CdGePAs (P1)

This crystal was modelled from CdGePAs (Cc) by rearranging the P and As atoms into a pattern of space group P1.

Method
We optimised the atoms and lattice with plane-wave HSE06 in VASP. For comparison we relaxed it with r2SCAN (VASP) and the machine-learned potential PET-OMAD-S.

Computing times, on virtual CPUs of a shared Intel Xeon server
Method | k-points | One run
HSE06 (VASP) | 2×2×2 | 7.2 min on 16 CPUs
r2SCAN (VASP) | 4×4×3 | 3.8 min on 12 CPUs
PET-OMAD-S | n/a | under 1 s on 1 CPU
One run is the wall time to compute the 16-atom cell from scratch, at fixed geometry with those k-points, plus any analysis of its bands, orbitals and charges, which differs between methods. Semilocal runs correct the energies, forces and stresses of HSE06 (VASP) for a coarse k-mesh, and a single run's time leaves them out.

The formation energy's elemental references include orthorhombic P. The HSE06 k-mesh is coarse, which can put its gap about 0.1 eV off.

Structure
The crystal is triclinic (P1). Its primitive cell in POSCAR format:
CdGePAs
1.0
-0.0162 -4.1696 -5.5434
-0.0148 4.1351 -5.5178
8.3044 -0.0015 0.0282
P As Ge Cd
4 4 4 4
Direct
0.9811 0.7666 0.4921
0.4812 0.2683 0.9939
0.5174 0.7296 0.2434
0.4807 0.7678 0.7794
0.013 0.2361 0.7472
0.9874 0.2633 0.2756
0.0142 0.7351 0.0242
0.5126 0.2353 0.5261
0.8701 0.6285 0.2633
0.3765 0.1223 0.7666
0.8758 0.118 0.5101
0.3807 0.6231 0.0102
0.3684 0.6363 0.5105
0.8623 0.1302 0.0107
0.3824 0.1169 0.2528
0.8652 0.6332 0.7515

Properties
Property | HSE06 | r2SCAN | PET-OMAD-S
Band gap (eV) | 1.06 | 0.60 | n/a
Formation energy (eV/atom) | −0.150 | −0.151 | −0.072
Volume per atom (Å³) | 23.84 | 23.84 | 23.49
Bulk modulus (GPa) | n/a | n/a | 65

In HSE06 the gap is direct in this ordered cell; the valence edge is mainly As p and P p; the conduction edge is mainly Ge s, P s and Cd s. PBEsol in the program GPAW disagrees on the band gap, giving 0.20 eV.

Stability
At 0 K, PET-OMAD-S finds no imaginary vibration in a supercell of 64 atoms. In HSE06 another ordering, of space group Cc, lies 3 meV/atom lower.